Relaxed structures: Sn3Si5

One point defect at a time was put into Sn3Si5: Si vacancy (next to 4 Si); Sn vacancy (site 2 of 2). The perfect cell has 40 atoms. Its lattice was held, and the atoms relaxed.

Sn3Si5 (I-42m), relaxed in r2SCAN (our DFT code):
{"group": "I-42m", "cell": {"a": 5.868, "c": 11.718}, "sites": [["Si", "2a", 0, 0, 0], ["Si", "8i", 0.2325, 0.2325, 0.8813], ["Sn", "2b", 0, 0, 0.5], ["Sn", "4d", 0, 0.5, 0.25]]}

Sn3Si5 (I-42m), relaxed in PBEsol (our DFT code):
{"group": "I-42m", "cell": {"a": 5.85, "c": 11.681}, "sites": [["Si", "2a", 0, 0, 0], ["Si", "8i", 0.2325, 0.2325, 0.8814], ["Sn", "2b", 0, 0, 0.5], ["Sn", "4d", 0, 0.5, 0.25]]}

Sn3Si5 (I-42m), relaxed in AM05 (VASP):
{"group": "I-42m", "cell": {"a": 5.867, "c": 11.717}, "sites": [["Si", "2a", 0, 0, 0], ["Si", "8i", 0.2322, 0.2322, 0.8815], ["Sn", "2b", 0, 0, 0.5], ["Sn", "4d", 0, 0.5, 0.25]]}

A neutral Si vacancy (next to 4 Si) in Sn3Si5 (I-42m), 40-atom cell, relaxed in r2SCAN (our DFT code):
{"group": "I-4", "cell": {"a": 13.121, "c": 11.718}, "sites": [["Si", "8g", 0.036, 0.8961, 0.8881], ["Si", "8g", 0.0461, 0.3475, 0.6192], ["Si", "8g", 0.0528, 0.8368, 0.3832], ["Si", "8g", 0.0576, 0.3508, 0.1176], ["Si", "8g", 0.097, 0.696, 0.5011], ["Si", "8g", 0.2376, 0.7424, 0.6199], ["Sn", "2b", 0, 0, 0.5], ["Sn", "2c", 0, 0.5, 0.25], ["Sn", "2d", 0, 0.5, 0.75], ["Sn", "8g", 0.0962, 0.1958, 0.7513], ["Sn", "8g", 0.0987, 0.7161, 0.9961], ["Sn", "8g", 0.1006, 0.1964, 0.2488]]}

A neutral Si vacancy (next to 4 Si) in Sn3Si5 (I-42m), 40-atom cell, relaxed in PBEsol (our DFT code):
{"group": "I-4", "cell": {"a": 13.08, "c": 11.681}, "sites": [["Si", "8g", 0.0344, 0.9001, 0.905], ["Si", "8g", 0.0455, 0.3452, 0.6206], ["Si", "8g", 0.0521, 0.8381, 0.3796], ["Si", "8g", 0.0575, 0.351, 0.1171], ["Si", "8g", 0.0967, 0.6973, 0.5001], ["Si", "8g", 0.2365, 0.7438, 0.621], ["Sn", "2b", 0, 0, 0.5], ["Sn", "2c", 0, 0.5, 0.25], ["Sn", "2d", 0, 0.5, 0.75], ["Sn", "8g", 0.0925, 0.1943, 0.757], ["Sn", "8g", 0.1005, 0.7136, 0.9958], ["Sn", "8g", 0.1022, 0.1919, 0.2424]]}

A neutral Si vacancy (next to 4 Si) in Sn3Si5 (I-42m), 40-atom cell, relaxed in AM05 (VASP):
{"group": "I-4", "cell": {"a": 13.118, "c": 11.717}, "sites": [["Si", "8g", 0.0341, 0.9008, 0.9056], ["Si", "8g", 0.0452, 0.345, 0.6207], ["Si", "8g", 0.0521, 0.838, 0.3798], ["Si", "8g", 0.0578, 0.351, 0.1167], ["Si", "8g", 0.0966, 0.6975, 0.5001], ["Si", "8g", 0.2361, 0.7438, 0.621], ["Sn", "2b", 0, 0, 0.5], ["Sn", "2c", 0, 0.5, 0.25], ["Sn", "2d", 0, 0.5, 0.75], ["Sn", "8g", 0.0925, 0.194, 0.7573], ["Sn", "8g", 0.1006, 0.7137, 0.996], ["Sn", "8g", 0.1018, 0.1918, 0.2421]]}

A neutral Sn vacancy (site 2 of 2) in Sn3Si5 (I-42m), 40-atom cell, relaxed in r2SCAN (our DFT code):
{"group": "I-4", "cell": {"a": 13.121, "c": 11.718}, "sites": [["Si", "2a", 0, 0, 0], ["Si", "8g", 0.039, 0.3478, 0.6175], ["Si", "8g", 0.0459, 0.8619, 0.8772], ["Si", "8g", 0.0495, 0.8522, 0.4106], ["Si", "8g", 0.0598, 0.35, 0.1224], ["Si", "8g", 0.1036, 0.6983, 0.5024], ["Si", "8g", 0.2428, 0.7433, 0.6238], ["Sn", "2c", 0, 0.5, 0.25], ["Sn", "2d", 0, 0.5, 0.75], ["Sn", "8g", 0.0949, 0.1961, 0.2604], ["Sn", "8g", 0.0989, 0.1917, 0.7379], ["Sn", "8g", 0.0994, 0.7019, 0.9992]]}

A neutral Sn vacancy (site 2 of 2) in Sn3Si5 (I-42m), 40-atom cell, relaxed in PBEsol (our DFT code):
{"group": "I-4", "cell": {"a": 13.08, "c": 11.681}, "sites": [["Si", "2a", 0, 0, 0], ["Si", "8g", 0.0365, 0.3461, 0.617], ["Si", "8g", 0.0448, 0.8681, 0.4259], ["Si", "8g", 0.0462, 0.8613, 0.8761], ["Si", "8g", 0.0639, 0.3495, 0.1236], ["Si", "8g", 0.1051, 0.7052, 0.501], ["Si", "8g", 0.2441, 0.2545, 0.8745], ["Sn", "2c", 0, 0.5, 0.25], ["Sn", "2d", 0, 0.5, 0.75], ["Sn", "8g", 0.0907, 0.1943, 0.2639], ["Sn", "8g", 0.097, 0.6995, 0.9997], ["Sn", "8g", 0.0998, 0.1881, 0.7341]]}

A neutral Sn vacancy (site 2 of 2) in Sn3Si5 (I-42m), 40-atom cell, relaxed in AM05 (VASP):
{"group": "I-4", "cell": {"a": 13.118, "c": 11.717}, "sites": [["Si", "2d", 0, 0.5, 0.75], ["Si", "8g", 0.0366, 0.8461, 0.3668], ["Si", "8g", 0.0453, 0.3661, 0.1747], ["Si", "8g", 0.0461, 0.3616, 0.6264], ["Si", "8g", 0.0636, 0.8496, 0.8733], ["Si", "8g", 0.105, 0.2044, 0.2511], ["Si", "8g", 0.2439, 0.7551, 0.6249], ["Sn", "2a", 0, 0, 0], ["Sn", "2b", 0, 0, 0.5], ["Sn", "8g", 0.0912, 0.6945, 0.0137], ["Sn", "8g", 0.0973, 0.1998, 0.7497], ["Sn", "8g", 0.0997, 0.6884, 0.4844]]}
